Relaxed structures: Zr6B2CS3

One point defect at a time was put into Zr6B2CS3: C-on-B antisite; S vacancy (site 1 of 2); H interstitial. The perfect cell has 36 atoms. Its lattice was held, and the atoms relaxed.

A neutral C-on-B antisite in Zr6B2CS3 (P-1), 36-atom cell, relaxed in r2SCAN:
36
Lattice="2.0992 -3.5033 -6.9981 7.917 1.7551 0.0095 -2.1031 -7.0096 6.9985" pbc="T T T"
Zr 4.347 -3.502 -6.265
Zr 6.302 -5.232 -3.89
Zr 6.311 -1.773 -3.896
S 8.959 -5.246 -3.489
S 1.062 -3.51 -3.495
Zr 3.74 -3.501 -3.065
B 5.983 -6.996 -2.309
C 5.989 -3.502 -2.31
B 5.99 -0.008 -2.314
Zr 8.232 -7.004 -1.538
Zr 8.197 -3.502 -1.535
Zr 8.235 0 -1.539
S 2.99 -8.759 -1.161
S 2.979 -5.25 -1.165
S 2.999 -1.757 -1.161
Zr 5.687 -1.77 -0.752
Zr 5.68 -5.234 -0.745
C 7.906 -5.25 0.005
C 7.91 -1.754 0.003
Zr 2.238 -7.008 0.731
Zr 2.237 -3.504 0.734
S 4.921 -7.007 1.171
S 4.916 -3.491 1.175
S 4.928 -0.01 1.167
Zr -0.32 -8.758 1.543
Zr -0.324 -5.257 1.544
Zr -0.315 -1.754 1.541
B 1.933 -8.765 2.326
B 1.922 -5.256 2.323
B 1.933 -1.746 2.328
Zr 4.215 -5.255 3.079
S 6.863 -5.255 3.507
Zr 1.593 -7.011 3.933
Zr 1.594 -3.501 3.933
Zr 3.571 -5.255 6.275
C -2.1 -7.009 6.996

A neutral C-on-B antisite in Zr6B2CS3 (P-1), 36-atom cell, relaxed in PBEsol:
36
Lattice="2.0568 -3.4695 -6.9119 7.8177 1.7381 0.0276 -2.0609 -6.9404 6.9113" pbc="T T T"
Zr 4.287 -3.468 -6.198
Zr 6.23 -5.175 -3.838
Zr 6.241 -1.76 -3.846
S 1.044 -3.475 -3.451
S 8.84 -5.196 -3.429
Zr 3.677 -3.467 -3.006
B 5.902 -6.929 -2.27
C 5.908 -3.468 -2.271
B 5.909 -0.007 -2.275
Zr 8.144 -6.936 -1.507
Zr 8.103 -3.468 -1.509
Zr 8.146 0.001 -1.508
S 2.941 -5.199 -1.147
S 2.962 -1.738 -1.14
Zr 5.594 -5.178 -0.709
Zr 5.603 -1.758 -0.718
C 7.807 -5.198 0.023
C 7.811 -1.737 0.021
Zr 2.222 -6.94 0.711
Zr 2.22 -3.469 0.714
S 4.856 -6.938 1.169
S 4.851 -3.454 1.176
S 4.864 -0.012 1.162
Zr -0.332 -8.672 1.529
Zr -0.335 -5.205 1.531
Zr -0.326 -1.736 1.528
B 1.914 -8.678 2.303
B 1.904 -5.204 2.301
B 1.913 -1.73 2.306
Zr 4.184 -5.204 3.04
S 6.785 -5.203 3.482
Zr 1.567 -6.942 3.902
Zr 1.568 -3.467 3.902
S 0.898 -5.204 5.771
Zr 3.531 -5.203 6.226
C -2.058 -6.94 6.909

A neutral S vacancy (site 1 of 2) in Zr6B2CS3 (P-1), 36-atom cell, relaxed in r2SCAN:
{"group": "P-1", "cell": {"a": 8.103, "b": 8.109, "c": 10.126, "alpha": 69.4, "beta": 69.43, "gamma": 80.89}, "sites": [["B", "2i", 0.0012, 0.3338, 0.1676], ["B", "2i", 0.3322, 0.668, 0.499], ["B", "2i", 0.3338, 0.3309, 0.8339], ["C", "1b", 0, 0, 0.5], ["C", "2i", 0.3356, 0.9999, 0.1667], ["S", "2i", 0.0005, 0.6714, 0.3293], ["S", "2i", 0.3286, 0.9994, 0.6705], ["S", "2i", 0.3299, 0.6699, 0], ["S", "2i", 0.3338, 0.3338, 0.3329], ["Zr", "2i", 0.0159, 0.3511, 0.9202], ["Zr", "2i", 0.0186, 0.6846, 0.585], ["Zr", "2i", 0.0219, 0.0185, 0.2597], ["Zr", "2i", 0.3149, 0.6491, 0.7457], ["Zr", "2i", 0.3153, 0.9799, 0.4115], ["Zr", "2i", 0.3174, 0.3122, 0.0775], ["Zr", "2i", 0.3501, 0.3494, 0.5889], ["Zr", "2i", 0.3508, 0.6888, 0.2531], ["Zr", "2i", 0.3578, 0.0168, 0.9214]]}

A neutral S vacancy (site 1 of 2) in Zr6B2CS3 (P-1), 36-atom cell, relaxed in PBEsol:
{"group": "P-1", "cell": {"a": 8.003, "b": 8.009, "c": 10.009, "alpha": 69.57, "beta": 69.59, "gamma": 81.15}, "sites": [["B", "2i", 0.0014, 0.3344, 0.1675], ["B", "2i", 0.3324, 0.6677, 0.499], ["B", "2i", 0.3338, 0.331, 0.834], ["C", "1b", 0, 0, 0.5], ["C", "2i", 0.3359, 0.0003, 0.1665], ["S", "2i", 0.0003, 0.6708, 0.3293], ["S", "2i", 0.3284, 0.9994, 0.6706], ["S", "2i", 0.3298, 0.6691, 0.0001], ["S", "2i", 0.3342, 0.3347, 0.3327], ["Zr", "2i", 0.0148, 0.3496, 0.92], ["Zr", "2i", 0.0167, 0.6834, 0.584], ["Zr", "2i", 0.0211, 0.0168, 0.26], ["Zr", "2i", 0.3162, 0.6508, 0.7461], ["Zr", "2i", 0.3167, 0.9823, 0.4118], ["Zr", "2i", 0.3195, 0.3133, 0.0783], ["Zr", "2i", 0.3485, 0.3478, 0.5886], ["Zr", "2i", 0.3486, 0.6885, 0.2524], ["Zr", "2i", 0.357, 0.015, 0.9213]]}

A neutral H interstitial in Zr6B2CS3 (P-1), 36-atom cell, relaxed in r2SCAN:
37
Lattice="2.0992 -3.5033 -6.9981 7.917 1.7551 0.0095 -2.1031 -7.0096 6.9985" pbc="T T T"
Zr 4.364 -3.504 -6.287
Zr 6.312 -5.308 -3.96
Zr 6.31 -1.697 -3.957
S 1.064 -3.502 -3.522
Zr 3.701 -3.501 -3.114
H 6.954 -3.503 -3.127
B 5.988 -3.503 -2.307
B 6.007 0.008 -2.328
Zr 8.256 -7.012 -1.553
Zr 8.26 0.007 -1.553
Zr 8.285 -3.501 -1.496
S 3.02 -5.252 -1.179
S 3.019 -1.755 -1.181
Zr 5.707 -5.281 -0.736
Zr 5.708 -1.721 -0.736
C 0.017 -7.01 -0.011
C 0.018 -3.503 -0.011
Zr 2.263 -7.004 0.715
Zr 2.263 -3.506 0.714
S 4.943 -3.507 1.144
S 4.939 -7.007 1.157
S 4.944 0.006 1.156
Zr -0.298 -8.756 1.529
Zr -0.296 -5.255 1.541
Zr -0.295 -1.756 1.525
B 1.94 -8.757 2.302
B 1.946 -5.256 2.305
B 1.944 -1.755 2.304
Zr 4.235 -5.256 3.057
S -1.036 -7.01 3.481
S -1.031 -3.506 3.481
Zr 1.607 -6.999 3.914
Zr 1.61 -3.513 3.91
B 3.905 -3.508 4.67
S 0.911 -5.255 5.823
Zr 3.59 -5.257 6.259
C -2.081 -7.009 6.98

A neutral H interstitial in Zr6B2CS3 (P-1), 36-atom cell, relaxed in PBEsol:
37
Lattice="2.0568 -3.4695 -6.9119 7.8177 1.7381 0.0276 -2.0609 -6.9404 6.9113" pbc="T T T"
Zr 4.306 -3.47 -6.219
Zr 6.238 -5.253 -3.91
Zr 6.235 -1.684 -3.906
S 1.039 -3.47 -3.48
Zr 3.633 -3.467 -3.053
H 6.896 -3.468 -3.097
B 5.909 -3.469 -2.27
B 5.924 0.009 -2.286
Zr 8.168 -6.942 -1.523
Zr 8.194 -3.466 -1.469
Zr 8.171 0.005 -1.523
S 2.986 -5.2 -1.158
S 2.983 -1.739 -1.159
Zr 5.621 -5.224 -0.699
Zr 5.621 -1.71 -0.698
C 0.017 -6.942 -0.01
C 0.017 -3.469 -0.01
Zr 2.247 -6.935 0.696
Zr 2.246 -3.472 0.696
S 4.877 -3.474 1.142
S 4.875 -6.938 1.154
S 4.879 0.007 1.158
Zr -0.312 -8.671 1.515
Zr -0.31 -5.203 1.526
Zr -0.307 -1.738 1.511
B 1.919 -8.671 2.28
B 1.925 -5.204 2.285
B 1.924 -1.737 2.283
Zr 4.203 -5.204 3.018
S -1.017 -6.941 3.437
S -1.013 -3.468 3.437
Zr 1.578 -6.932 3.885
Zr 1.582 -3.476 3.882
B 3.866 -3.474 4.625
S 0.918 -5.202 5.757
Zr 3.549 -5.204 6.212
C -2.041 -6.939 6.893
